Relaxed structures: Cd3In2GeO8

Biaxial strain was applied to Cd3In2GeO8 in the (001) plane. Positive strain is tensile. Indices refer to the conventional cell of the ordered crystal (Cm). The atoms and the rest of the lattice relaxed, so that the only stress is the imposed one.

Cd3In2GeO8 (Cm), relaxed in PBE (Quantum ESPRESSO):
{"group": "Cm", "cell": {"a": 18.323, "b": 3.401, "c": 6.374, "beta": 96.54}, "sites": [["Cd", "2a", 0.1564, 0, 0.3884], ["Cd", "2a", 0.174, 0.5, 0.9045], ["Cd", "2a", 0.3214, 0.5, 0.6101], ["Ge", "2a", 0.3256, 0, 0.1145], ["In", "2a", 0.4749, 0, 0.4647], ["In", "2a", 0.4947, 0.5, 0.9822], ["O", "2a", 0.0356, 0, 0.3348], ["O", "2a", 0.0567, 0.5, 0.8937], ["O", "2a", 0.2019, 0.5, 0.5783], ["O", "2a", 0.2218, 0, 0.1078], ["O", "2a", 0.3178, 0.5, 0.9773], ["O", "2a", 0.3468, 0, 0.3966], ["O", "2a", 0.4279, 0, 0.093], ["O", "2a", 0.4443, 0.5, 0.6544]]}

Cd3In2GeO8 (Cm), +0.75% biaxial strain in the (001) plane, relaxed in PBE (Quantum ESPRESSO):
{"group": "Cm", "cell": {"a": 18.461, "b": 3.426, "c": 6.302, "beta": 96.79}, "sites": [["Cd", "2a", 0.1566, 0, 0.3869], ["Cd", "2a", 0.173, 0.5, 0.9037], ["Cd", "2a", 0.3211, 0.5, 0.6103], ["Ge", "2a", 0.3259, 0, 0.1149], ["In", "2a", 0.4757, 0, 0.4682], ["In", "2a", 0.4947, 0.5, 0.9834], ["O", "2a", 0.0362, 0, 0.3362], ["O", "2a", 0.0557, 0.5, 0.8892], ["O", "2a", 0.2018, 0.5, 0.5756], ["O", "2a", 0.2223, 0, 0.1031], ["O", "2a", 0.3186, 0.5, 0.9794], ["O", "2a", 0.3463, 0, 0.3999], ["O", "2a", 0.4281, 0, 0.0955], ["O", "2a", 0.4439, 0.5, 0.6538]]}

Cd3In2GeO8 (Cm), +1.5% biaxial strain in the (001) plane, relaxed in PBE (Quantum ESPRESSO):
{"group": "Cm", "cell": {"a": 18.598, "b": 3.452, "c": 6.225, "beta": 97.1}, "sites": [["Cd", "2a", 0.1793, 0, 0.3893], ["Cd", "2a", 0.3284, 0, 0.0978], ["Cd", "2a", 0.3428, 0.5, 0.6155], ["Ge", "2a", 0.1738, 0.5, 0.8842], ["In", "2a", 0.0057, 0, 0.0147], ["In", "2a", 0.0228, 0.5, 0.5256], ["O", "2a", 0.0565, 0, 0.3467], ["O", "2a", 0.0716, 0.5, 0.9006], ["O", "2a", 0.1547, 0.5, 0.5962], ["O", "2a", 0.1803, 0, 0.0177], ["O", "2a", 0.2773, 0.5, 0.9033], ["O", "2a", 0.2983, 0, 0.4276], ["O", "2a", 0.4457, 0, 0.1186], ["O", "2a", 0.4627, 0.5, 0.6621]]}

Cd3In2GeO8 (Cm), +2.25% biaxial strain in the (001) plane, relaxed in PBE (Quantum ESPRESSO):
{"group": "Cm", "cell": {"a": 18.736, "b": 3.477, "c": 6.137, "beta": 97.4}, "sites": [["Cd", "2a", 0.1588, 0, 0.3793], ["Cd", "2a", 0.1694, 0.5, 0.8981], ["Cd", "2a", 0.3203, 0.5, 0.6122], ["Ge", "2a", 0.3265, 0, 0.1178], ["In", "2a", 0.4811, 0, 0.4861], ["In", "2a", 0.493, 0.5, 0.9887], ["O", "2a", 0.0393, 0, 0.34], ["O", "2a", 0.0519, 0.5, 0.8695], ["O", "2a", 0.2013, 0.5, 0.5678], ["O", "2a", 0.2227, 0, 0.0855], ["O", "2a", 0.3215, 0.5, 0.9867], ["O", "2a", 0.3424, 0, 0.4086], ["O", "2a", 0.429, 0, 0.1072], ["O", "2a", 0.4428, 0.5, 0.6525]]}

Cd3In2GeO8 (Cm), +2.25% biaxial strain in the (001) plane, other dimensions held, relaxed in PBE (Quantum ESPRESSO):
{"group": "Cm", "cell": {"a": 18.735, "b": 3.477, "c": 6.375, "beta": 96.67}, "sites": [["Cd", "2a", 0.1562, 0, 0.3888], ["Cd", "2a", 0.174, 0.5, 0.9048], ["Cd", "2a", 0.3216, 0.5, 0.6094], ["Ge", "2a", 0.3255, 0, 0.1143], ["In", "2a", 0.4733, 0, 0.4584], ["In", "2a", 0.4955, 0.5, 0.9819], ["O", "2a", 0.0354, 0, 0.3347], ["O", "2a", 0.0575, 0.5, 0.9055], ["O", "2a", 0.2021, 0.5, 0.5749], ["O", "2a", 0.2229, 0, 0.1023], ["O", "2a", 0.3185, 0.5, 0.9804], ["O", "2a", 0.3458, 0, 0.3983], ["O", "2a", 0.4271, 0, 0.0945], ["O", "2a", 0.4446, 0.5, 0.6517]]}
